Relaxed structures: Fe3CoAl4

In Fe3CoAl4, one Al atom in 16 (next to 4 Co and 4 Fe) was replaced by In or Pb. All runs used one cell of 32 atoms, in which the atoms and the lattice relaxed.

In substituting for Al (next to 4 Co and 4 Fe) in Fe3CoAl4 (P4/mmm), 1 in 16, spin-polarized, relaxed in PBEsol (VASP):
{"group": "I4mm", "cell": {"a": 5.713, "c": 22.874}, "sites": [["Al", "2a", 0, 0, 0.0648], ["Al", "2a", 0, 0, 0.1871], ["Al", "2a", 0, 0, 0.3114], ["Al", "2a", 0, 0, 0.5643], ["Al", "2a", 0, 0, 0.6875], ["Al", "2a", 0, 0, 0.8091], ["Al", "2a", 0, 0, 0.9384], ["Al", "4b", 0, 0.5, 0.0638], ["Al", "4b", 0, 0.5, 0.1873], ["Al", "4b", 0, 0.5, 0.3111], ["Al", "4b", 0, 0.5, 0.4376], ["Co", "8c", 0.244, 0.244, 0.0023], ["Fe", "8c", 0.2416, 0.2416, 0.8727], ["Fe", "8c", 0.2489, 0.2489, 0.2491], ["Fe", "8c", 0.2495, 0.2495, 0.6259], ["In", "2a", 0, 0, 0.4375]]}

Pb substituting for Al (next to 4 Co and 4 Fe) in Fe3CoAl4 (P4/mmm), 1 in 16, spin-polarized, relaxed in PBEsol (VASP):
{"group": "I4mm", "cell": {"a": 5.731, "c": 22.885}, "sites": [["Al", "2a", 0, 0, 0.0654], ["Al", "2a", 0, 0, 0.1871], ["Al", "2a", 0, 0, 0.3097], ["Al", "2a", 0, 0, 0.5661], ["Al", "2a", 0, 0, 0.6874], ["Al", "2a", 0, 0, 0.8098], ["Al", "2a", 0, 0, 0.9374], ["Al", "4b", 0, 0.5, 0.0644], ["Al", "4b", 0, 0.5, 0.1872], ["Al", "4b", 0, 0.5, 0.3112], ["Al", "4b", 0, 0.5, 0.4369], ["Co", "8c", 0.2428, 0.2428, 0.0026], ["Fe", "8c", 0.243, 0.243, 0.8724], ["Fe", "8c", 0.2499, 0.2499, 0.2489], ["Fe", "8c", 0.2499, 0.2499, 0.1261], ["Pb", "2a", 0, 0, 0.4375]]}
